Relaxed structures: LaAsO4

In LaAsO4, a fraction x of the La atoms was replaced by Sc. Every composition used one cell of 12 atoms with 2 of these sites, and the atoms and the lattice relaxed.

LaAsO4 (I41/amd), relaxed in PBE (VASP):
{"group": "I4_1/amd", "origin": 2, "cell": {"a": 7.472, "c": 6.616}, "sites": [["As", "4a", 0, 0.25, 0.875], ["La", "4b", 0, 0.25, 0.375], ["O", "16h", 0, 0.0726, 0.7083]]}

ScAsO4 (I41/amd), relaxed in PBE (VASP):
{"group": "I4_1/amd", "origin": 2, "cell": {"a": 6.825, "c": 6.188}, "sites": [["As", "4a", 0, 0.25, 0.875], ["O", "16h", 0, 0.0637, 0.6884], ["Sc", "4b", 0, 0.25, 0.375]]}
